Trigonal HfSi6C3Ge4 from first principles

This crystal was modelled from SnSi6C3Ge4 (R3m; itself made from SiGe by substitution) by replacing Sn by Hf.

Structure relaxed by r2SCAN in the program VASP. Relaxed separately: PBEsol (VASP) and the machine-learned potential PET-MAD-S 1.6.

Computing times, on virtual CPUs of a shared Intel Xeon server
Method | k-points | One run
r2SCAN (VASP) | 9×9×9 | 4.1 min on 12 CPUs
PBEsol (VASP) | 9×9×9 | 2.4 min on 8 CPUs
PET-MAD-S 1.6 | n/a | under 1 s on 1 CPU
One run is the wall time to compute the 14-atom cell from scratch, at fixed geometry with those k-points, plus any analysis of its bands, orbitals and charges, which differs between methods.

The formation energy's elemental references include diamond-cubic C. The density of states is a broadened average over interpolated bands, and can be 20% or more from the value at the Fermi level itself.

data_HfSi6C3Ge4
_symmetry_space_group_name_H-M 'R3m'
_symmetry_Int_Tables_number 160
_cell_length_a 3.606
_cell_length_b 3.606
_cell_length_c 63.537
_cell_angle_alpha 90
_cell_angle_beta 90
_cell_angle_gamma 120
loop_
_atom_site_label
_atom_site_fract_x
_atom_site_fract_y
_atom_site_fract_z
C1 0 0 0.8891
C2 0 0 0.7456
C3 0 0 0.0404
Si1 0 0 0.0105
Si2 0 0 0.2909
Si3 0 0 0.8597
Si4 0 0 0.1399
Si5 0 0 0.4209
Si6 0 0 0.7159
Ge1 0 0 0.3282
Ge2 0 0 0.6081
Ge3 0 0 0.1771
Ge4 0 0 0.4583
Hf1 0 0 0.5654

Property | Method and value
Formation energy (eV/atom) | r2SCAN gives 0.204, PBEsol gives 0.230, PET-MAD-S 1.6 gives 0.185
Volume per atom (Å³) | r2SCAN gives 17.04, PBEsol gives 16.76, PET-MAD-S 1.6 gives 17.02
Bulk modulus (GPa) | PET-MAD-S 1.6 gives 109
Density of states within 0.4 eV of E_F (states/eV per atom) | r2SCAN gives 0.17, PBEsol gives 0.22

It has no band gap in r2SCAN. The tight-binding model GFN1-xTB has no result, as it failed a test of convergence.

At 0 K, PET-MAD-S 1.6 finds no imaginary vibration in a supercell of 56 atoms. In r2SCAN it is unstable against its elements.